Relaxed structures: B6As5Sb

Biaxial strain was applied to B6As5Sb in the (001) plane. Positive strain is tensile. Indices refer to the conventional cell of the ordered crystal (Cm). On the cubic axes of the simpler crystal in which As and Sb aren't told apart, (001) is of the type {511}. The atoms and the rest of the lattice relaxed, so that the only stress is the imposed one.

B6As5Sb (Cm), relaxed in HSE06 (VASP):
{"group": "Cm", "cell": {"a": 17.821, "b": 3.428, "c": 5.945, "beta": 109.44}, "sites": [["As", "2a", 0.0435, 0.5, 0.2085], ["As", "2a", 0.0438, 0, 0.7124], ["As", "2a", 0.207, 0.5, 0.0373], ["As", "2a", 0.2072, 0, 0.5437], ["As", "2a", 0.3739, 0.5, 0.8752], ["B", "2a", 0.0072, 0.5, 0.5066], ["B", "2a", 0.1658, 0, 0.8345], ["B", "2a", 0.1678, 0.5, 0.3327], ["B", "2a", 0.3284, 0.5, 0.1455], ["B", "2a", 0.3307, 0, 0.6789], ["B", "2a", 0.4999, 0.5, 0.0008], ["Sb", "2a", 0.3748, 0, 0.3737]]}

B6As5Sb (Cm), relaxed in r2SCAN (VASP):
{"group": "Cm", "cell": {"a": 17.888, "b": 3.442, "c": 5.968, "beta": 109.44}, "sites": [["As", "2a", 0.0436, 0.5, 0.2086], ["As", "2a", 0.0439, 0, 0.7125], ["As", "2a", 0.207, 0.5, 0.0373], ["As", "2a", 0.2072, 0, 0.5438], ["As", "2a", 0.3738, 0.5, 0.8753], ["B", "2a", 0.0072, 0.5, 0.5066], ["B", "2a", 0.1658, 0, 0.8345], ["B", "2a", 0.1678, 0.5, 0.3327], ["B", "2a", 0.3284, 0.5, 0.1452], ["B", "2a", 0.3306, 0, 0.679], ["B", "2a", 0.4999, 0.5, 0.0009], ["Sb", "2a", 0.3748, 0, 0.3736]]}

B6As5Sb (Cm), -2% biaxial strain in the (001) plane, relaxed in HSE06 (VASP):
{"group": "Cm", "cell": {"a": 17.464, "b": 3.359, "c": 5.973, "beta": 108.71}, "sites": [["As", "2a", 0.1259, 0, 0.1247], ["As", "2a", 0.293, 0.5, 0.4561], ["As", "2a", 0.2932, 0, 0.9628], ["As", "2a", 0.4565, 0.5, 0.2873], ["As", "2a", 0.4566, 0, 0.7911], ["B", "2a", 0, 0, 0.9989], ["B", "2a", 0.1691, 0.5, 0.321], ["B", "2a", 0.1715, 0, 0.8558], ["B", "2a", 0.332, 0, 0.6673], ["B", "2a", 0.3341, 0.5, 0.1657], ["B", "2a", 0.4926, 0, 0.4932], ["Sb", "2a", 0.1254, 0.5, 0.6262]]}

B6As5Sb (Cm), -2% biaxial strain in the (001) plane, relaxed in PBEsol (VASP):
{"group": "Cm", "cell": {"a": 17.489, "b": 3.365, "c": 5.985, "beta": 108.68}, "sites": [["As", "2a", 0.1259, 0, 0.1248], ["As", "2a", 0.293, 0.5, 0.4561], ["As", "2a", 0.2933, 0, 0.9628], ["As", "2a", 0.4565, 0.5, 0.2871], ["As", "2a", 0.4565, 0, 0.7911], ["B", "2a", 0, 0, 0.9989], ["B", "2a", 0.1692, 0.5, 0.3208], ["B", "2a", 0.1716, 0, 0.8562], ["B", "2a", 0.3319, 0, 0.6674], ["B", "2a", 0.3342, 0.5, 0.1657], ["B", "2a", 0.4925, 0, 0.4931], ["Sb", "2a", 0.1254, 0.5, 0.626]]}

B6As5Sb (Cm), -2% biaxial strain in the (001) plane, relaxed in r2SCAN (VASP):
{"group": "Cm", "cell": {"a": 17.53, "b": 3.373, "c": 5.995, "beta": 108.72}, "sites": [["As", "2a", 0.126, 0, 0.1247], ["As", "2a", 0.2929, 0.5, 0.456], ["As", "2a", 0.2932, 0, 0.9628], ["As", "2a", 0.4564, 0.5, 0.2872], ["As", "2a", 0.4565, 0, 0.791], ["B", "2a", 0, 0, 0.9989], ["B", "2a", 0.1692, 0.5, 0.3209], ["B", "2a", 0.1715, 0, 0.856], ["B", "2a", 0.332, 0, 0.6674], ["B", "2a", 0.3342, 0.5, 0.1656], ["B", "2a", 0.4926, 0, 0.4931], ["Sb", "2a", 0.1254, 0.5, 0.6263]]}

B6As5Sb (Cm), -1% biaxial strain in the (001) plane, relaxed in HSE06 (VASP):
{"group": "Cm", "cell": {"a": 17.642, "b": 3.394, "c": 5.959, "beta": 109.07}, "sites": [["As", "2a", 0.0435, 0.5, 0.2087], ["As", "2a", 0.0437, 0, 0.7126], ["As", "2a", 0.2069, 0.5, 0.0372], ["As", "2a", 0.2071, 0, 0.5438], ["As", "2a", 0.374, 0.5, 0.8752], ["B", "2a", 0.0073, 0.5, 0.5067], ["B", "2a", 0.1658, 0, 0.8345], ["B", "2a", 0.1679, 0.5, 0.3327], ["B", "2a", 0.3285, 0.5, 0.1448], ["B", "2a", 0.3308, 0, 0.679], ["B", "2a", 0.4999, 0.5, 0.001], ["Sb", "2a", 0.3747, 0, 0.3737]]}

B6As5Sb (Cm), -1% biaxial strain in the (001) plane, relaxed in PBEsol (VASP):
{"group": "Cm", "cell": {"a": 17.668, "b": 3.399, "c": 5.969, "beta": 109.06}, "sites": [["As", "2a", 0.1259, 0, 0.1248], ["As", "2a", 0.2929, 0.5, 0.4562], ["As", "2a", 0.2932, 0, 0.9628], ["As", "2a", 0.4564, 0.5, 0.2872], ["As", "2a", 0.4565, 0, 0.7914], ["B", "2a", 0.0001, 0, 0.9991], ["B", "2a", 0.1693, 0.5, 0.3208], ["B", "2a", 0.1716, 0, 0.8556], ["B", "2a", 0.3321, 0, 0.6673], ["B", "2a", 0.3342, 0.5, 0.1655], ["B", "2a", 0.4926, 0, 0.4932], ["Sb", "2a", 0.1252, 0.5, 0.626]]}

B6As5Sb (Cm), -1% biaxial strain in the (001) plane, relaxed in r2SCAN (VASP):
{"group": "Cm", "cell": {"a": 17.709, "b": 3.407, "c": 5.981, "beta": 109.08}, "sites": [["As", "2a", 0.1261, 0, 0.1247], ["As", "2a", 0.2929, 0.5, 0.4561], ["As", "2a", 0.2931, 0, 0.9628], ["As", "2a", 0.4563, 0.5, 0.2873], ["As", "2a", 0.4565, 0, 0.7912], ["B", "2a", 0.0001, 0, 0.999], ["B", "2a", 0.1693, 0.5, 0.321], ["B", "2a", 0.1716, 0, 0.8554], ["B", "2a", 0.3321, 0, 0.6674], ["B", "2a", 0.3342, 0.5, 0.1655], ["B", "2a", 0.4927, 0, 0.4932], ["Sb", "2a", 0.1253, 0.5, 0.6263]]}

B6As5Sb (Cm), +1% biaxial strain in the (001) plane, relaxed in HSE06 (VASP):
{"group": "Cm", "cell": {"a": 17.886, "b": 3.462, "c": 5.932, "beta": 108.79}, "sites": [["As", "2a", 0.0435, 0.5, 0.8788], ["As", "2a", 0.0439, 0, 0.3756], ["As", "2a", 0.2071, 0.5, 0.3769], ["As", "2a", 0.2072, 0, 0.8709], ["As", "2a", 0.3738, 0.5, 0.8724], ["B", "2a", 0.0071, 0.5, 0.5077], ["B", "2a", 0.1658, 0, 0.4971], ["B", "2a", 0.1677, 0.5, 0.0025], ["B", "2a", 0.3284, 0.5, 0.5108], ["B", "2a", 0.3306, 0, 0.9823], ["B", "2a", 0.4999, 0.5, 0.999], ["Sb", "2a", 0.3749, 0, 0.3761]]}

B6As5Sb (Cm), +1% biaxial strain in the (001) plane, relaxed in PBEsol (VASP):
{"group": "Cm", "cell": {"a": 17.907, "b": 3.468, "c": 5.938, "beta": 108.76}, "sites": [["As", "2a", 0.0436, 0.5, 0.879], ["As", "2a", 0.0439, 0, 0.3754], ["As", "2a", 0.2071, 0.5, 0.3768], ["As", "2a", 0.2072, 0, 0.8707], ["As", "2a", 0.3739, 0.5, 0.8726], ["B", "2a", 0.0072, 0.5, 0.5079], ["B", "2a", 0.1658, 0, 0.4969], ["B", "2a", 0.1677, 0.5, 0.0027], ["B", "2a", 0.3283, 0.5, 0.511], ["B", "2a", 0.3305, 0, 0.9819], ["B", "2a", 0.4998, 0.5, 0.999], ["Sb", "2a", 0.375, 0, 0.3761]]}

B6As5Sb (Cm), +1% biaxial strain in the (001) plane, relaxed in r2SCAN (VASP):
{"group": "Cm", "cell": {"a": 17.956, "b": 3.476, "c": 5.955, "beta": 108.8}, "sites": [["As", "2a", 0.0436, 0.5, 0.8788], ["As", "2a", 0.044, 0, 0.3756], ["As", "2a", 0.2071, 0.5, 0.377], ["As", "2a", 0.2072, 0, 0.8708], ["As", "2a", 0.3737, 0.5, 0.8722], ["B", "2a", 0.0072, 0.5, 0.5078], ["B", "2a", 0.1658, 0, 0.497], ["B", "2a", 0.1677, 0.5, 0.0027], ["B", "2a", 0.3284, 0.5, 0.5109], ["B", "2a", 0.3305, 0, 0.9821], ["B", "2a", 0.4999, 0.5, 0.999], ["Sb", "2a", 0.3749, 0, 0.3762]]}

B6As5Sb (Cm), +2% biaxial strain in the (001) plane, relaxed in HSE06 (VASP):
{"group": "Cm", "cell": {"a": 17.943, "b": 3.497, "c": 5.919, "beta": 108.06}, "sites": [["As", "2a", 0.0435, 0.5, 0.879], ["As", "2a", 0.0441, 0, 0.376], ["As", "2a", 0.2072, 0.5, 0.377], ["As", "2a", 0.2073, 0, 0.871], ["As", "2a", 0.3737, 0.5, 0.8722], ["B", "2a", 0.007, 0.5, 0.5077], ["B", "2a", 0.1658, 0, 0.497], ["B", "2a", 0.1676, 0.5, 0.0023], ["B", "2a", 0.3284, 0.5, 0.5101], ["B", "2a", 0.3305, 0, 0.9821], ["B", "2a", 0.4999, 0.5, 0.9991], ["Sb", "2a", 0.375, 0, 0.3763]]}

B6As5Sb (Cm), +2% biaxial strain in the (001) plane, relaxed in PBEsol (VASP):
{"group": "Cm", "cell": {"a": 17.959, "b": 3.502, "c": 5.924, "beta": 108.01}, "sites": [["As", "2a", 0.0436, 0.5, 0.8793], ["As", "2a", 0.044, 0, 0.3758], ["As", "2a", 0.2072, 0.5, 0.377], ["As", "2a", 0.2072, 0, 0.8709], ["As", "2a", 0.3738, 0.5, 0.8724], ["B", "2a", 0.0072, 0.5, 0.5079], ["B", "2a", 0.1658, 0, 0.4969], ["B", "2a", 0.1676, 0.5, 0.0025], ["B", "2a", 0.3283, 0.5, 0.5103], ["B", "2a", 0.3304, 0, 0.9817], ["B", "2a", 0.4998, 0.5, 0.9991], ["Sb", "2a", 0.3751, 0, 0.3762]]}

B6As5Sb (Cm), +2% biaxial strain in the (001) plane, relaxed in r2SCAN (VASP):
{"group": "Cm", "cell": {"a": 18.015, "b": 3.51, "c": 5.944, "beta": 108.08}, "sites": [["As", "2a", 0.0436, 0.5, 0.879], ["As", "2a", 0.0441, 0, 0.376], ["As", "2a", 0.2072, 0.5, 0.3771], ["As", "2a", 0.2073, 0, 0.8709], ["As", "2a", 0.3736, 0.5, 0.8719], ["B", "2a", 0.0071, 0.5, 0.5078], ["B", "2a", 0.1658, 0, 0.497], ["B", "2a", 0.1676, 0.5, 0.0025], ["B", "2a", 0.3284, 0.5, 0.5102], ["B", "2a", 0.3304, 0, 0.982], ["B", "2a", 0.4999, 0.5, 0.9992], ["Sb", "2a", 0.375, 0, 0.3763]]}

B6As5Sb (Cm), +2% biaxial strain in the (001) plane, other dimensions held, relaxed in HSE06 (VASP):
{"group": "Cm", "cell": {"a": 18.046, "b": 3.497, "c": 5.958, "beta": 108.61}, "sites": [["As", "2a", 0.0436, 0.5, 0.8788], ["As", "2a", 0.044, 0, 0.3759], ["As", "2a", 0.2072, 0.5, 0.377], ["As", "2a", 0.2073, 0, 0.8711], ["As", "2a", 0.3737, 0.5, 0.8723], ["B", "2a", 0.0069, 0.5, 0.5075], ["B", "2a", 0.1658, 0, 0.4971], ["B", "2a", 0.1676, 0.5, 0.0024], ["B", "2a", 0.3284, 0.5, 0.5103], ["B", "2a", 0.3305, 0, 0.9824], ["B", "2a", 0.4999, 0.5, 0.999], ["Sb", "2a", 0.3749, 0, 0.3764]]}

B6As5Sb (Cm), +2% biaxial strain in the (001) plane, other dimensions held, relaxed in PBEsol (VASP):
{"group": "Cm", "cell": {"a": 18.071, "b": 3.502, "c": 5.966, "beta": 108.61}, "sites": [["As", "2a", 0.0436, 0.5, 0.879], ["As", "2a", 0.044, 0, 0.3757], ["As", "2a", 0.2072, 0.5, 0.377], ["As", "2a", 0.2073, 0, 0.871], ["As", "2a", 0.3738, 0.5, 0.8725], ["B", "2a", 0.0071, 0.5, 0.5076], ["B", "2a", 0.1658, 0, 0.4969], ["B", "2a", 0.1676, 0.5, 0.0025], ["B", "2a", 0.3283, 0.5, 0.5105], ["B", "2a", 0.3305, 0, 0.982], ["B", "2a", 0.4998, 0.5, 0.999], ["Sb", "2a", 0.375, 0, 0.3764]]}

B6As5Sb (Cm), +2% biaxial strain in the (001) plane, other dimensions held, relaxed in r2SCAN (VASP):
{"group": "Cm", "cell": {"a": 18.115, "b": 3.51, "c": 5.981, "beta": 108.61}, "sites": [["As", "2a", 0.0436, 0.5, 0.8788], ["As", "2a", 0.0441, 0, 0.3759], ["As", "2a", 0.2072, 0.5, 0.3771], ["As", "2a", 0.2073, 0, 0.8709], ["As", "2a", 0.3736, 0.5, 0.872], ["B", "2a", 0.007, 0.5, 0.5076], ["B", "2a", 0.1658, 0, 0.497], ["B", "2a", 0.1676, 0.5, 0.0025], ["B", "2a", 0.3284, 0.5, 0.5104], ["B", "2a", 0.3305, 0, 0.9823], ["B", "2a", 0.4999, 0.5, 0.9991], ["Sb", "2a", 0.3749, 0, 0.3764]]}
